Crystal record: Ti2CoNiSi2 (Pmn21)

The starting structure is that of TiNiSi (Pnma), with 1/2 of the Ni replaced by Co in one ordered arrangement.

How was it computed?
The geometry is from PBE (VASP, 450 eV cutoff) under symmetry constraints. Values from the machine-learned potential MACE-MPA-0 follow a separate relaxation.

Computing times, on virtual CPUs of a shared server
Method | k-points | One run
PBE (VASP) | 9×6×5 | 3.8 min on 2 CPUs
MACE-MPA-0 | n/a | under 1 s on 1 CPU
One run is the wall time to compute the 12-atom cell from scratch, at fixed geometry with those k-points, plus any analysis of its bands, orbitals and charges, which differs between methods.

The density of states is a broadened average over interpolated bands, and can be 20% or more from the value at the Fermi level itself. The properties listed below are for a state with no moment on Co or Ni.

Where are the atoms?
The crystal is orthorhombic (Pmn21). Its primitive cell in POSCAR format:
Ti2CoNiSi2
1.0
3.6694 0 0
0 6.1511 0
0 0 6.9737
Si Ti Co Ni
4 4 2 2
Direct
0 0.5188 0.6186
0.5 0.9787 0.3822
0 0.0213 0.8822
0.5 0.4812 0.1186
0 0.7738 0.1839
0.5 0.7342 0.8147
0 0.2658 0.3147
0.5 0.2262 0.6839
0 0.8919 0.5632
0.5 0.1081 0.0632
0.5 0.6046 0.4375
0 0.3954 0.9375

What does the calculation predict?
Formation energy (eV/atom): PBE gives −0.824, MACE-MPA-0 gives −0.853
Volume per atom (Å³): PBE gives 13.12, MACE-MPA-0 gives 13.18
Bulk modulus (GPa): MACE-MPA-0 gives 175
Density of states within 0.4 eV of E_F (states/eV per atom): PBE gives 0.71

It has no band gap in PBE, and the states at the Fermi level are mainly Ti d and Co d.

What is known of its stability?
At 0 K, MACE-MPA-0 finds no imaginary vibration in a supercell of 24 atoms.